Relaxed structures: NaLi2AsO4

The amount of Pt in NaLi2AsO4 was varied, by putting it in place of one Li atom in cells of 32 and 16 atoms. In each cell the atoms and the lattice relaxed.

NaLi2AsO4 (Pmn21), relaxed in r2SCAN:
{"group": "Pmn2_1", "cell": {"a": 6.994, "b": 5.179, "c": 5.026}, "sites": [["As", "2a", 0, 0.1894, 0.5218], ["Li", "4b", 0.2497, 0.6789, 0.5122], ["Na", "2a", 0, 0.7862, 0.9971], ["O", "2a", 0, 0.2307, 0.857], ["O", "2a", 0, 0.867, 0.4584], ["O", "4b", 0.1978, 0.3278, 0.3926]]}

NaLi2AsO4 (Pmn21), relaxed in PBEsol:
{"group": "Pmn2_1", "cell": {"a": 6.989, "b": 5.212, "c": 5.052}, "sites": [["As", "2a", 0, 0.1902, 0.5216], ["Li", "4b", 0.2496, 0.6787, 0.5124], ["Na", "2a", 0, 0.7911, 0.9987], ["O", "2a", 0, 0.2311, 0.8571], ["O", "2a", 0, 0.868, 0.4577], ["O", "4b", 0.1989, 0.3293, 0.392]]}

NaLi2AsO4 (Pmn21), relaxed in HISS:
{"group": "Pmn2_1", "cell": {"a": 6.934, "b": 5.203, "c": 5.027}, "sites": [["As", "2a", 0, 0.1898, 0.5215], ["Li", "4b", 0.2499, 0.6768, 0.5132], ["Na", "2a", 0, 0.7905, 0.9982], ["O", "2a", 0, 0.2289, 0.8528], ["O", "2a", 0, 0.8728, 0.4574], ["O", "4b", 0.1969, 0.3275, 0.3938]]}

Pt substituting for Li in NaLi2AsO4 (Pmn21), 12.5% Pt, spin-polarized, relaxed in r2SCAN:
32
Lattice="-0.0403 5.2915 5.0894 0.0129 -5.1785 4.9721 7.1415 0.0213 5.0117" pbc="T T T"
O 0.012 1.203 4.323
O 2.247 -1.729 4.409
Na 0.004 -1.182 4.935
O 3.6 0.662 4.898
Li 1.82 -3.56 5.049
As 3.63 -1.027 5.078
Li 1.741 1.696 5.084
Na -0.006 4.179 5.117
O 3.701 -1.426 6.762
O 1.439 -3.91 6.869
O 3.564 4.048 6.887
O 5.773 1.762 7.027
O 1.256 1.981 6.956
Pt 1.772 -1.049 7.376
O 6.97 -0.748 7.431
Na 3.557 -3.961 7.491
Na 3.49 1.369 7.522
Li 5.34 3.59 7.635
Li 1.719 3.756 7.611
Li 5.343 -1.671 7.658
As 7.114 0.935 7.658
O 7.143 -3.838 9.281
O 4.948 -1.668 9.544
O 2.179 -1.609 9.55
O 4.995 3.597 9.524
O 3.618 0.773 9.839
Li 5.36 -3.49 10.113
Li 5.374 1.749 10.115
As 3.596 -0.887 10.18
O 5.643 1.861 12.048
O 6.95 -0.457 12.417
As 7.07 1.254 12.69

Pt substituting for Li in NaLi2AsO4 (Pmn21), 12.5% Pt, spin-polarized, relaxed in PBEsol:
32
Lattice="-0.0159 5.3141 5.1005 0.0098 -5.2005 4.9829 7.141 0.04 5.0375" pbc="T T T"
O 0.013 -3.907 4.281
O 0.019 1.217 4.338
O 2.235 -1.737 4.427
O 3.592 0.68 4.926
Na 0.012 -1.157 4.952
Li 1.82 -3.573 5.059
As 3.61 -1.018 5.119
Li 1.758 1.702 5.089
Na 0.015 4.199 5.133
O 3.693 -1.415 6.819
O 1.448 -3.873 6.887
O 3.568 4.074 6.904
O 1.289 2.002 6.96
O 5.765 1.79 7.052
Pt 1.766 -1.04 7.399
Na 3.561 -3.981 7.529
O 6.995 -0.72 7.451
Na 3.502 1.35 7.542
Li 1.741 3.773 7.634
Li 5.367 -1.66 7.681
As 7.123 0.975 7.688
Li 5.336 3.612 7.671
O 2.194 -1.616 9.543
O 4.976 -1.673 9.569
O 5.012 3.626 9.573
O 3.639 0.787 9.861
Li 5.37 -3.498 10.143
As 3.613 -0.884 10.198
Li 5.389 1.773 10.156
O 5.672 1.885 12.09
O 6.955 -0.463 12.432
As 7.11 1.261 12.726

Pt substituting for Li in NaLi2AsO4 (Pmn21), 12.5% Pt, spin-polarized, relaxed in HISS:
32
Lattice="-0.0516 5.3191 5.1069 0.0113 -5.195 4.9782 7.0796 0.0199 5.0142" pbc="T T T"
O 0.007 1.191 4.311
O 2.235 -1.728 4.423
Na -0.006 -1.173 4.928
O 3.582 0.633 4.878
Li 1.796 -3.552 5.067
As 3.612 -1.034 5.067
Li 1.704 1.737 5.103
Na -0.029 4.242 5.138
O 3.676 -1.407 6.73
O 1.405 -3.889 6.883
O 3.526 4.067 6.885
O 5.723 1.76 7.043
O 1.237 1.954 6.997
Pt 1.77 -1.056 7.395
O 6.91 -0.727 7.431
Na 3.522 -4.011 7.49
Na 3.468 1.383 7.562
Li 1.699 3.734 7.64
Li 5.286 -1.682 7.664
As 7.048 0.937 7.665
Li 5.301 3.602 7.65
O 7.068 -3.838 9.273
O 4.938 3.605 9.531
O 4.876 -1.662 9.561
O 2.139 -1.589 9.584
O 3.573 0.754 9.867
Li 5.299 -3.481 10.133
Li 5.32 1.766 10.136
As 3.543 -0.889 10.203
O 5.587 1.876 12.069
O 6.898 -0.426 12.473
As 6.984 1.263 12.721

Pt substituting for Li in NaLi2AsO4 (Pmn21), 25% Pt, spin-polarized, relaxed in r2SCAN:
16
Lattice="-0.0004 -0.0192 -5.2795 0.1024 -5.1452 -0.0188 -7.1644 0.1377 -0.0004" pbc="T T T"
As -3.48 -1.099 -5.22
Li -5.26 -3.637 -5.114
Li -1.71 -3.554 -5.09
O -3.485 -1.364 -3.5
O -5.724 -3.405 -3.207
O -1.379 -3.345 -3.127
Pt -5.465 -0.926 -3.108
O -0.249 -0.592 -2.762
Li -1.826 -1.574 -2.522
As -0.015 -4.048 -2.449
Na -3.634 -3.508 -2.281
O 0.062 -3.875 -0.77
O -4.742 -1.951 -0.619
O -2.043 -1.731 -0.557
Na -6.956 -1.182 -0.327
O -3.426 -4.555 -0.216

Pt substituting for Li in NaLi2AsO4 (Pmn21), 25% Pt, spin-polarized, relaxed in PBEsol:
16
Lattice="-0.014 -0.0089 -5.2844 0.0833 -5.127 -0.0086 -7.1792 0.1104 -0.0189" pbc="T T T"
As -3.526 -1.086 -5.224
Li -5.298 -3.63 -5.135
Li -1.742 -3.537 -5.094
O -3.51 -1.368 -3.491
O -5.737 -3.393 -3.225
O -1.396 -3.338 -3.132
Pt -5.478 -0.952 -3.117
O -0.245 -0.611 -2.791
Li -1.842 -1.57 -2.518
As -0.019 -4.037 -2.45
Na -3.648 -3.546 -2.304
O 0.049 -3.87 -0.76
O -4.784 -1.94 -0.642
O -2.065 -1.73 -0.562
Na -6.996 -1.182 -0.314
O -3.459 -4.523 -0.198
